Relaxed structures: Fe2Pt3Ni2

Biaxial strain was applied to Fe2Pt3Ni2 in the (010) plane. Positive strain is tensile. Indices refer to the conventional cell of the ordered crystal (Cm). The atoms and the rest of the lattice relaxed, so that the only stress is the imposed one.

Fe2Pt3Ni2 (Cm), -1% biaxial strain in the (010) plane, spin-polarized, relaxed in PBEsol (Quantum ESPRESSO):
{"group": "Cm", "cell": {"a": 8.613, "b": 2.695, "c": 7.708, "beta": 94.59}, "sites": [["Fe", "2a", 0.0669, 0.5, 0.3027], ["Fe", "2a", 0.4997, 0.5, 0.003], ["Ni", "2a", 0.1473, 0, 0.5574], ["Ni", "2a", 0.3554, 0.5, 0.4251], ["Pt", "2a", 0.2141, 0.5, 0.8576], ["Pt", "2a", 0.2841, 0, 0.1578], ["Pt", "2a", 0.4325, 0, 0.6963]]}

Fe2Pt3Ni2 (Cm), -2% biaxial strain in the (010) plane, spin-polarized, relaxed in PBEsol (Quantum ESPRESSO):
{"group": "Cm", "cell": {"a": 8.526, "b": 2.723, "c": 7.63, "beta": 94.59}, "sites": [["Fe", "2a", 0.067, 0.5, 0.3029], ["Fe", "2a", 0.4998, 0.5, 0.0036], ["Ni", "2a", 0.1471, 0, 0.5566], ["Ni", "2a", 0.3555, 0.5, 0.4251], ["Pt", "2a", 0.2143, 0.5, 0.8577], ["Pt", "2a", 0.284, 0, 0.1583], ["Pt", "2a", 0.4324, 0, 0.6959]]}

Fe2Pt3Ni2 (Cm), -3% biaxial strain in the (010) plane, spin-polarized, relaxed in PBEsol (Quantum ESPRESSO):
{"group": "Cm", "cell": {"a": 8.439, "b": 2.757, "c": 7.552, "beta": 94.59}, "sites": [["Fe", "2a", 0.0671, 0.5, 0.3034], ["Fe", "2a", 0.4999, 0.5, 0.0039], ["Ni", "2a", 0.1469, 0, 0.5559], ["Ni", "2a", 0.3555, 0.5, 0.425], ["Pt", "2a", 0.2145, 0.5, 0.8579], ["Pt", "2a", 0.2838, 0, 0.1587], ["Pt", "2a", 0.4323, 0, 0.6952]]}

Fe2Pt3Ni2 (Cm), -3% biaxial strain in the (010) plane, other dimensions held, spin-polarized, relaxed in PBEsol (Quantum ESPRESSO):
{"group": "Cm", "cell": {"a": 8.439, "b": 2.672, "c": 7.552, "beta": 94.59}, "sites": [["Fe", "2a", 0.0662, 0.5, 0.3019], ["Fe", "2a", 0.4998, 0.5, 0.0049], ["Ni", "2a", 0.1476, 0, 0.5557], ["Ni", "2a", 0.3556, 0.5, 0.4255], ["Pt", "2a", 0.2142, 0.5, 0.8573], ["Pt", "2a", 0.2836, 0, 0.1583], ["Pt", "2a", 0.4329, 0, 0.6964]]}
